Relaxed structures: HfTiV2O8

The outermost plane of O on both faces of a (100) film of HfTiV2O8 was replaced by S or Se. The film has 36 atoms in its cell. They relaxed, at the in-plane lattice that an earlier step gave it.

A (100) film of HfTiV2O8, about 10 Å thick (on the ordered crystal's own axes), spin-polarized, relaxed in PBEsol:
36
Lattice="6.5736 0 0 0 5.9289 0 0 0 22.1358" pbc="T T F"
O 0 1.558 6.544
O 0 4.371 6.544
Ti 0 2.964 7.613
O 2.1 2.964 7.62
O 4.474 2.964 7.62
O 2.117 0 7.662
O 4.456 0 7.662
Hf 0 0 7.753
V 3.287 1.518 7.94
V 3.287 4.411 7.94
O 0 1.555 9.219
O 0 4.374 9.219
O 3.287 1.554 9.726
O 3.287 4.375 9.726
O 1.233 0 11.068
Hf 3.287 0 11.068
O 5.341 0 11.068
V 0 1.554 11.068
O 1.334 2.964 11.068
Ti 3.287 2.964 11.068
O 5.24 2.964 11.068
V 0 4.375 11.068
O 3.287 1.554 12.41
O 3.287 4.375 12.41
O 0 1.555 12.917
O 0 4.374 12.917
V 3.287 1.518 14.196
V 3.287 4.411 14.196
Hf 0 0 14.383
O 2.117 0 14.474
O 4.456 0 14.474
Ti 0 2.964 14.522
O 2.1 2.964 14.516
O 4.474 2.964 14.516
O 0 1.558 15.592
O 0 4.371 15.592

A (100) film of HfTiV2O8, about 10 Å thick (on the ordered crystal's own axes), spin-polarized, relaxed in r2SCAN:
36
Lattice="6.5736 0 0 0 5.9289 0 0 0 22.1358" pbc="T T F"
O 0 1.563 6.527
O 0 4.366 6.527
O 2.12 0 7.626
O 4.453 0 7.626
Ti 0 2.964 7.601
O 2.105 2.964 7.6
O 4.469 2.964 7.6
Hf 0 0 7.73
V 3.287 1.511 7.938
V 3.287 4.418 7.938
O 0 1.541 9.209
O 0 4.388 9.209
O 3.287 1.545 9.716
O 3.287 4.384 9.716
O 1.256 0 11.068
Hf 3.287 0 11.068
O 5.317 0 11.068
V 0 1.51 11.068
O 1.369 2.964 11.068
Ti 3.287 2.964 11.068
O 5.205 2.964 11.068
V 0 4.419 11.068
O 3.287 1.545 12.42
O 3.287 4.384 12.42
O 0 1.541 12.927
O 0 4.388 12.927
V 3.287 1.511 14.197
V 3.287 4.418 14.197
Hf 0 0 14.406
O 2.12 0 14.51
O 4.453 0 14.51
Ti 0 2.964 14.535
O 2.105 2.964 14.535
O 4.469 2.964 14.535
O 0 1.563 15.608
O 0 4.366 15.608

A (100) film of HfTiV2O8, about 10 Å thick (on the ordered crystal's own axes), with S for the outermost O, spin-polarized, relaxed in PBEsol:
36
Lattice="6.5736 0 0 0 5.9289 0 0 0 22.0487" pbc="T T F"
S 0 1.544 5.782
S 0 4.385 5.782
O 2.082 2.964 7.619
O 4.492 2.964 7.619
O 2.112 0 7.686
O 4.461 0 7.686
Ti 0 2.964 7.671
Hf 0 0 7.765
V 3.287 1.524 7.901
V 3.287 4.405 7.901
O 0 1.585 9.021
O 0 4.344 9.021
O 3.287 1.556 9.696
O 3.287 4.373 9.696
O 1.214 0 11.024
Hf 3.287 0 11.024
O 5.36 0 11.024
V 0 1.563 11.024
O 1.314 2.964 11.024
Ti 3.287 2.964 11.024
O 5.259 2.964 11.024
V 0 4.365 11.024
O 3.287 1.556 12.353
O 3.287 4.373 12.353
O 0 1.585 13.028
O 0 4.344 13.028
V 3.287 1.524 14.148
V 3.287 4.405 14.148
Hf 0 0 14.283
O 2.112 0 14.363
O 4.461 0 14.363
Ti 0 2.964 14.378
O 2.082 2.964 14.43
O 4.492 2.964 14.43
S 0 1.544 16.267
S 0 4.385 16.267

A (100) film of HfTiV2O8, about 10 Å thick (on the ordered crystal's own axes), with S for the outermost O, spin-polarized, relaxed in r2SCAN:
36
Lattice="6.5736 0 0 0 5.9289 0 0 0 22.0487" pbc="T T F"
S 0 1.615 5.687
S 0 4.314 5.687
Hf 0 0 7.625
O 2.109 0 7.624
O 4.464 0 7.624
O 2.083 2.964 7.603
O 4.49 2.964 7.603
Ti 0 2.964 7.703
V 3.287 1.511 7.896
V 3.287 4.418 7.896
O 0 1.547 8.943
O 0 4.382 8.943
O 3.287 1.551 9.687
O 3.287 4.378 9.687
O 1.237 0 11.024
Hf 3.287 0 11.024
O 5.336 0 11.024
V 0 1.543 11.024
O 1.338 2.964 11.024
Ti 3.287 2.964 11.024
O 5.235 2.964 11.024
V 0 4.385 11.024
O 3.287 1.551 12.362
O 3.287 4.378 12.362
O 0 1.547 13.106
O 0 4.382 13.106
V 3.287 1.511 14.153
V 3.287 4.418 14.153
Ti 0 2.964 14.345
Hf 0 0 14.424
O 2.109 0 14.425
O 4.464 0 14.425
O 2.083 2.964 14.446
O 4.49 2.964 14.446
S 0 1.615 16.362
S 0 4.314 16.362

A (100) film of HfTiV2O8, about 10 Å thick (on the ordered crystal's own axes), with Se for the outermost O, spin-polarized, relaxed in PBEsol:
36
Lattice="6.5736 0 0 0 5.9289 0 0 0 22.0487" pbc="T T F"
Se 0 1.518 5.587
Se 0 4.411 5.587
O 2.071 2.964 7.606
O 4.503 2.964 7.606
O 2.107 0 7.688
O 4.467 0 7.688
Ti 0 2.964 7.679
Hf 0 0 7.774
V 3.287 1.527 7.895
V 3.287 4.402 7.895
O 0 1.591 8.992
O 0 4.338 8.992
O 3.287 1.557 9.693
O 3.287 4.371 9.693
O 1.214 0 11.024
Hf 3.287 0 11.024
O 5.359 0 11.024
V 0 1.564 11.024
O 1.311 2.964 11.024
Ti 3.287 2.964 11.024
O 5.263 2.964 11.024
V 0 4.365 11.024
O 3.287 1.557 12.355
O 3.287 4.371 12.355
O 0 1.591 13.056
O 0 4.338 13.056
V 3.287 1.527 14.153
V 3.287 4.402 14.153
Hf 0 0 14.274
O 2.107 0 14.361
O 4.467 0 14.361
Ti 0 2.964 14.37
O 2.071 2.964 14.443
O 4.503 2.964 14.443
Se 0 1.518 16.462
Se 0 4.411 16.462

A (100) film of HfTiV2O8, about 10 Å thick (on the ordered crystal's own axes), with Se for the outermost O, spin-polarized, relaxed in r2SCAN:
36
Lattice="6.5736 0 0 0 5.9289 0 0 0 22.0487" pbc="T T F"
Se 0 1.537 5.518
Se 0 4.392 5.518
O 2.104 0 7.639
O 4.47 0 7.639
O 2.069 2.964 7.579
O 4.505 2.964 7.579
Hf 0 0 7.699
Ti 0 2.964 7.67
V 3.287 1.516 7.891
V 3.287 4.413 7.891
O 0 1.574 8.944
O 0 4.355 8.944
O 3.287 1.555 9.684
O 3.287 4.374 9.684
O 1.239 0 11.024
Hf 3.287 0 11.024
O 5.335 0 11.024
V 0 1.552 11.024
O 1.338 2.964 11.024
Ti 3.287 2.964 11.024
O 5.236 2.964 11.024
V 0 4.377 11.024
O 3.287 1.555 12.364
O 3.287 4.374 12.364
O 0 1.574 13.105
O 0 4.355 13.105
V 3.287 1.516 14.158
V 3.287 4.413 14.158
Hf 0 0 14.35
O 2.104 0 14.409
O 4.47 0 14.409
Ti 0 2.964 14.379
O 2.069 2.964 14.469
O 4.505 2.964 14.469
Se 0 1.537 16.53
Se 0 4.392 16.53
